Triclinic In3GaSe4I4 from first principles

In3GaSe4I4 was modelled from AlSeI (C2/m) by replacing Al by Ga, then replacing 75% of the Ga by In in an ordered pattern.

r2SCAN+D3(BJ): meta-GGA DFT (our DFT code), gave the structure
G0W0@r2SCAN: many-body GW (VASP), at the r2SCAN+D3(BJ) geometry

Computing times, on virtual CPUs of a shared AMD EPYC server
Method | k-points | One run
r2SCAN+D3(BJ) (our DFT code) | 4×4×4 | 2.8 min on 2 CPUs
r2SCAN+D3(BJ)-ATM+SOC (our DFT code) | 4×4×4 | 3 min on 6 CPUs
HSE06+D3(BJ) (our DFT code) | 2×2×2 | 1.9 min on 1 CPU
G0W0@r2SCAN (VASP) | 2×2×2 | not given
evGW@r2SCAN (VASP) | 2×2×2 | not given
One run is the wall time to compute the 12-atom cell from scratch, at fixed geometry with those k-points, plus any analysis of its bands, orbitals and charges, which differs between methods. Semilocal runs correct the energies, forces and stresses of HSE06+D3(BJ) (our DFT code) for a coarse k-mesh, and a single run's time leaves them out.

The G0W0@r2SCAN gap is rough, as its basis and k-mesh aren't fully converged. Spin-orbit coupling is left out of the properties listed below, though the crystal holds I. The formation energy's elemental references include the I2 molecule.

data_In3GaSe4I4
_symmetry_space_group_name_H-M 'P1'
_symmetry_Int_Tables_number 1
_cell_length_a 7.954
_cell_length_b 8.025
_cell_length_c 8.211
_cell_angle_alpha 104.89
_cell_angle_beta 104.89
_cell_angle_gamma 116.37
loop_
_atom_site_label
_atom_site_fract_x
_atom_site_fract_y
_atom_site_fract_z
In1 0.967 0.2976 0.0655
In2 0.9502 0.2914 0.5603
Ga1 0.0428 0.6856 0.433
In3 0.0459 0.7138 0.9393
Se1 0.8129 0.5374 0.0994
Se2 0.8089 0.541 0.5756
Se3 0.2051 0.4828 0.4256
Se4 0.2045 0.4772 0.9157
I1 0.68 0.8922 0.8935
I2 0.6597 0.889 0.3859
I3 0.2934 0.0709 0.5927
I4 0.3297 0.1212 0.1134

Property | Method and value
Band gap (eV) | r2SCAN+D3(BJ) gives 1.60, G0W0@r2SCAN gives 2.66
Formation energy (eV/atom) | r2SCAN+D3(BJ) gives −0.767
Volume per atom (Å³) | r2SCAN+D3(BJ) gives 34.17

In r2SCAN+D3(BJ) the gap is direct in this ordered cell; the valence edge is mainly I p; the conduction edge is mainly In s and Se p. evGW@r2SCAN tends to overestimate gaps. The self-consistent evGW@r2SCAN in the program VASP gives a band gap of 2.97 eV. rVV10 in our DFT code disagrees on the band gap, giving 0.73 eV. The hybrid DD-RSH-CAM in our DFT code has no result, as it needs a permittivity, and no sound one was reached.

At 0 K, r2SCAN+D3(BJ) finds no imaginary vibration at the zone centre. Its r2SCAN+D3(BJ) energy of mixing from GaSeI and InSeI in the C2/m structure is +3 meV/atom.